Relaxed structures: CH3Cl

Hydrostatic pressure was applied to CH3Cl. The atoms and the lattice relaxed at each pressure.

CH3Cl (P21/c), relaxed in LDA (VASP):
{"group": "P2_1/c", "cell": {"a": 3.858, "b": 8.375, "c": 6.931, "beta": 108.01}, "sites": [["C", "4e", 0.1659, 0.1461, 0.3458], ["Cl", "4e", 0.3903, 0.1666, 0.8867], ["H", "4e", 0.1133, 0.6642, 0.256], ["H", "4e", 0.1654, 0.101, 0.4948], ["H", "4e", 0.315, 0.0649, 0.2747]]}

CH3Cl (P21/c), relaxed in HSE06+D3(BJ) (our DFT code):
{"group": "P2_1/c", "cell": {"a": 4.224, "b": 8.727, "c": 7.454, "beta": 110.07}, "sites": [["C", "4e", 0.1669, 0.1461, 0.3321], ["Cl", "4e", 0.3841, 0.1755, 0.8755], ["H", "4e", 0.0861, 0.6658, 0.2671], ["H", "4e", 0.1621, 0.1042, 0.4682], ["H", "4e", 0.3015, 0.0678, 0.271]]}

CH3Cl (P21/c), relaxed in rev-vdW-DF2 (CP2K):
{"group": "P2_1/c", "cell": {"a": 4.204, "b": 8.677, "c": 7.372, "beta": 109.58}, "sites": [["C", "4e", 0.1587, 0.1461, 0.3337], ["Cl", "4e", 0.3867, 0.1712, 0.8782], ["H", "4e", 0.0992, 0.6699, 0.2615], ["H", "4e", 0.1637, 0.1027, 0.4743], ["H", "4e", 0.2885, 0.0681, 0.2645]]}

CH3Cl (P21/c), at 2 GPa, relaxed in rVV10 (our DFT code):
{"group": "P2_1/c", "cell": {"a": 3.693, "b": 8.47, "c": 6.736, "beta": 102.85}, "sites": [["C", "4e", 0.1435, 0.1486, 0.3386], ["Cl", "4e", 0.3702, 0.1613, 0.8739], ["H", "4e", 0.0153, 0.1301, 0.468], ["H", "4e", 0.0634, 0.6519, 0.3047], ["H", "4e", 0.3543, 0.0591, 0.3336]]}

CH3Cl (P21/c), at 2 GPa, relaxed in LDA (VASP):
{"group": "P2_1/c", "cell": {"a": 3.533, "b": 8.272, "c": 6.437, "beta": 101.1}, "sites": [["C", "4e", 0.1359, 0.1534, 0.344], ["Cl", "4e", 0.3667, 0.1567, 0.8768], ["H", "4e", 0.0024, 0.6332, 0.0191], ["H", "4e", 0.0801, 0.655, 0.3041], ["H", "4e", 0.3541, 0.0597, 0.3357]]}

CH3Cl (P21/c), at 2 GPa, relaxed in r2SCAN+D3(BJ) (our DFT code):
{"group": "P2_1/c", "cell": {"a": 3.668, "b": 8.495, "c": 6.691, "beta": 101.46}, "sites": [["C", "4e", 0.1339, 0.1521, 0.3401], ["Cl", "4e", 0.3573, 0.1603, 0.8733], ["H", "4e", 0.0006, 0.634, 0.0315], ["H", "4e", 0.0673, 0.6542, 0.3022], ["H", "4e", 0.3446, 0.0633, 0.3353]]}

CH3Cl (P21/c), at 2 GPa, relaxed in HSE06+D3(BJ) (our DFT code):
{"group": "P2_1/c", "cell": {"a": 3.726, "b": 8.479, "c": 6.822, "beta": 103.95}, "sites": [["C", "4e", 0.1523, 0.1486, 0.3378], ["Cl", "4e", 0.3728, 0.1649, 0.8743], ["H", "4e", 0.0321, 0.1278, 0.4652], ["H", "4e", 0.0589, 0.6519, 0.3024], ["H", "4e", 0.358, 0.0598, 0.3304]]}

CH3Cl (P21/c), at 2 GPa, relaxed in rev-vdW-DF2 (CP2K):
{"group": "P2_1/c", "cell": {"a": 3.71, "b": 8.531, "c": 6.763, "beta": 102.7}, "sites": [["C", "4e", 0.1425, 0.1492, 0.3379], ["Cl", "4e", 0.3705, 0.1613, 0.8726], ["H", "4e", 0.0113, 0.1322, 0.4664], ["H", "4e", 0.0613, 0.6525, 0.3063], ["H", "4e", 0.3535, 0.0597, 0.3348]]}

CH3Cl (P21/c), at 4 GPa, relaxed in rVV10 (our DFT code):
{"group": "P2_1/c", "cell": {"a": 3.572, "b": 8.336, "c": 6.511, "beta": 101.18}, "sites": [["C", "4e", 0.1363, 0.1489, 0.3423], ["Cl", "4e", 0.3674, 0.1584, 0.8741], ["H", "4e", 0.0057, 0.6325, 0.0254], ["H", "4e", 0.0677, 0.6499, 0.3055], ["H", "4e", 0.3547, 0.0576, 0.3407]]}

CH3Cl (P21/c), at 4 GPa, relaxed in LDA (VASP):
{"group": "P2_1/c", "cell": {"a": 3.427, "b": 8.164, "c": 6.243, "beta": 99.16}, "sites": [["C", "4e", 0.1293, 0.1539, 0.3492], ["Cl", "4e", 0.3639, 0.154, 0.8776], ["H", "4e", 0.0216, 0.6355, 0.0101], ["H", "4e", 0.0836, 0.6533, 0.3024], ["H", "4e", 0.3552, 0.0588, 0.3431]]}

CH3Cl (P21/c), at 4 GPa, relaxed in r2SCAN+D3(BJ) (our DFT code):
{"group": "P2_1/c", "cell": {"a": 3.538, "b": 8.345, "c": 6.459, "beta": 99.71}, "sites": [["C", "4e", 0.127, 0.1523, 0.3452], ["Cl", "4e", 0.3555, 0.1571, 0.8745], ["H", "4e", 0.0179, 0.6356, 0.0217], ["H", "4e", 0.0741, 0.6527, 0.3007], ["H", "4e", 0.3456, 0.0618, 0.3416]]}

CH3Cl (P21/c), at 4 GPa, relaxed in HSE06+D3(BJ) (our DFT code):
{"group": "P2_1/c", "cell": {"a": 3.576, "b": 8.315, "c": 6.522, "beta": 101.47}, "sites": [["C", "4e", 0.1386, 0.1502, 0.3426], ["Cl", "4e", 0.3656, 0.1602, 0.875], ["H", "4e", 0.0001, 0.1323, 0.4739], ["H", "4e", 0.0677, 0.6514, 0.3033], ["H", "4e", 0.3533, 0.059, 0.3389]]}

CH3Cl (P21/c), at 4 GPa, relaxed in rev-vdW-DF2 (CP2K):
{"group": "P2_1/c", "cell": {"a": 3.568, "b": 8.389, "c": 6.501, "beta": 100.37}, "sites": [["C", "4e", 0.1301, 0.1506, 0.3438], ["Cl", "4e", 0.3629, 0.157, 0.8742], ["H", "4e", 0.0137, 0.635, 0.0224], ["H", "4e", 0.0724, 0.6519, 0.304], ["H", "4e", 0.3499, 0.0596, 0.3415]]}
